Relaxed structures: Al4PBi2Sb

One point defect at a time was put into Al4PBi2Sb: P vacancy; Sb vacancy. The perfect cell has 32 atoms. Its lattice was held, and the atoms relaxed.

Al4PBi2Sb (P3m1), relaxed in r2SCAN (VASP):
{"group": "P3m1", "cell": {"a": 4.29, "c": 14.194}, "sites": [["Al", "1b", "1/3", "2/3", 0.2702], ["Al", "1b", "1/3", "2/3", 0.7387], ["Al", "1c", "2/3", "1/3", 0.0042], ["Al", "1c", "2/3", "1/3", 0.4825], ["Bi", "1b", "1/3", "2/3", 0.0765], ["Bi", "1c", "2/3", "1/3", 0.8113], ["P", "1c", "2/3", "1/3", 0.3143], ["Sb", "1b", "1/3", "2/3", 0.5503]]}

Al4PBi2Sb (P3m1), relaxed in SCAN (VASP):
{"group": "P3m1", "cell": {"a": 4.287, "c": 14.209}, "sites": [["Al", "1a", 0, 0, 0.2626], ["Al", "1a", 0, 0, 0.729], ["Al", "1c", "2/3", "1/3", 0.5171], ["Al", "1c", "2/3", "1/3", 0.9962], ["Bi", "1a", 0, 0, 0.923], ["Bi", "1c", "2/3", "1/3", 0.1892], ["P", "1c", "2/3", "1/3", 0.6847], ["Sb", "1a", 0, 0, 0.4502]]}

A neutral P vacancy in Al4PBi2Sb (P3m1), 32-atom cell, relaxed in r2SCAN (VASP):
{"group": "P3m1", "cell": {"a": 8.581, "c": 14.194}, "sites": [["Al", "1a", 0, 0, 0.5856], ["Al", "1a", 0, 0, 0.9902], ["Al", "1c", "2/3", "1/3", 0.2573], ["Al", "1c", "2/3", "1/3", 0.7303], ["Al", "3d", 0.0001, 0.5001, 0.514], ["Al", "3d", 0.0058, 0.5029, 0.9934], ["Al", "3d", 0.1629, 0.3258, 0.2686], ["Al", "3d", 0.1709, 0.3418, 0.7142], ["Bi", "1a", 0, 0, 0.1841], ["Bi", "1c", "2/3", "1/3", 0.9257], ["Bi", "3d", 0.0062, 0.5031, 0.1899], ["Bi", "3d", 0.166, 0.332, 0.913], ["P", "3d", 0.5015, 0.0029, 0.6817], ["Sb", "1c", "2/3", "1/3", 0.4452], ["Sb", "3d", 0.1565, 0.313, 0.46]]}

A neutral P vacancy in Al4PBi2Sb (P3m1), 32-atom cell, relaxed in PBE (VASP):
{"group": "P3m1", "cell": {"a": 8.661, "c": 14.311}, "sites": [["Al", "1a", 0, 0, 0.6015], ["Al", "1a", 0, 0, 0.9899], ["Al", "1c", "2/3", "1/3", 0.2578], ["Al", "1c", "2/3", "1/3", 0.7279], ["Al", "3d", 0.0001, 0.5, 0.5143], ["Al", "3d", 0.0073, 0.5036, 0.993], ["Al", "3d", 0.1628, 0.3256, 0.2709], ["Al", "3d", 0.1686, 0.3371, 0.7087], ["Bi", "1a", 0, 0, 0.1843], ["Bi", "1c", "2/3", "1/3", 0.9249], ["Bi", "3d", 0.0071, 0.5035, 0.1897], ["Bi", "3d", 0.1659, 0.3317, 0.9102], ["P", "3d", 0.5017, 0.0034, 0.6815], ["Sb", "1c", "2/3", "1/3", 0.4454], ["Sb", "3d", 0.1547, 0.3095, 0.4619]]}

A neutral P vacancy in Al4PBi2Sb (P3m1), 32-atom cell, relaxed in SCAN (VASP):
{"group": "P3m1", "cell": {"a": 8.574, "c": 14.209}, "sites": [["Al", "1a", 0, 0, 0.6005], ["Al", "1a", 0, 0, 0.9905], ["Al", "1c", "2/3", "1/3", 0.2574], ["Al", "1c", "2/3", "1/3", 0.7284], ["Al", "3d", 0.0071, 0.5036, 0.9924], ["Al", "3d", 0.163, 0.326, 0.2707], ["Al", "3d", 0.1682, 0.3365, 0.7101], ["Al", "3d", 0.5003, 0.0005, 0.5149], ["Bi", "1a", 0, 0, 0.1841], ["Bi", "1c", "2/3", "1/3", 0.9246], ["Bi", "3d", 0.0072, 0.5036, 0.1889], ["Bi", "3d", 0.1656, 0.3311, 0.9101], ["P", "3d", 0.5016, 0.0032, 0.6821], ["Sb", "1c", "2/3", "1/3", 0.4448], ["Sb", "3d", 0.1551, 0.3103, 0.4615]]}

A neutral Sb vacancy in Al4PBi2Sb (P3m1), 32-atom cell, relaxed in r2SCAN (VASP):
{"group": "P3m1", "cell": {"a": 8.581, "c": 14.194}, "sites": [["Al", "1a", 0, 0, 0.4551], ["Al", "1a", 0, 0, 0.7226], ["Al", "1b", "1/3", "2/3", 0.51], ["Al", "1b", "1/3", "2/3", 0.99], ["Al", "3d", 0.3305, 0.1652, 0.9979], ["Al", "3d", 0.3369, 0.1684, 0.5074], ["Al", "3d", 0.5002, 0.0003, 0.7235], ["Al", "3d", 0.5052, 0.0103, 0.2479], ["Bi", "1a", 0, 0, 0.9158], ["Bi", "1b", "1/3", "2/3", 0.1822], ["Bi", "3d", 0.288, 0.144, 0.191], ["Bi", "3d", 0.5016, 0.0032, 0.9187], ["P", "1b", "1/3", "2/3", 0.6787], ["P", "3d", 0.3333, 0.1666, 0.6769], ["Sb", "3d", 0.0024, 0.5012, 0.4377]]}

A neutral Sb vacancy in Al4PBi2Sb (P3m1), 32-atom cell, relaxed in PBE (VASP):
{"group": "P3m1", "cell": {"a": 8.661, "c": 14.311}, "sites": [["Al", "1b", "1/3", "2/3", 0.458], ["Al", "1b", "1/3", "2/3", 0.7202], ["Al", "1c", "2/3", "1/3", 0.5102], ["Al", "1c", "2/3", "1/3", 0.9905], ["Al", "3d", 0.1645, 0.3291, 0.5077], ["Al", "3d", 0.1686, 0.3372, 0.9988], ["Al", "3d", 0.3196, 0.1598, 0.2474], ["Al", "3d", 0.3329, 0.1665, 0.7221], ["Bi", "1b", "1/3", "2/3", 0.9145], ["Bi", "1c", "2/3", "1/3", 0.1831], ["Bi", "3d", 0.1922, 0.3844, 0.1922], ["Bi", "3d", 0.3295, 0.1648, 0.9184], ["P", "1c", "2/3", "1/3", 0.6785], ["P", "3d", 0.1666, 0.3332, 0.6767], ["Sb", "3d", 0.3358, 0.1679, 0.4376]]}

A neutral Sb vacancy in Al4PBi2Sb (P3m1), 32-atom cell, relaxed in SCAN (VASP):
{"group": "P3m1", "cell": {"a": 8.574, "c": 14.209}, "sites": [["Al", "1a", 0, 0, 0.4529], ["Al", "1a", 0, 0, 0.7216], ["Al", "1b", "1/3", "2/3", 0.509], ["Al", "1b", "1/3", "2/3", 0.9912], ["Al", "3d", 0.3299, 0.1649, 0.9991], ["Al", "3d", 0.3354, 0.1677, 0.5069], ["Al", "3d", 0.5002, 0.0004, 0.7223], ["Al", "3d", 0.5062, 0.0125, 0.249], ["Bi", "1a", 0, 0, 0.9152], ["Bi", "1b", "1/3", "2/3", 0.1835], ["Bi", "3d", 0.2824, 0.1412, 0.1927], ["Bi", "3d", 0.5017, 0.0035, 0.9183], ["P", "1b", "1/3", "2/3", 0.6772], ["P", "3d", 0.3331, 0.1666, 0.676], ["Sb", "3d", 0.0016, 0.5008, 0.438]]}
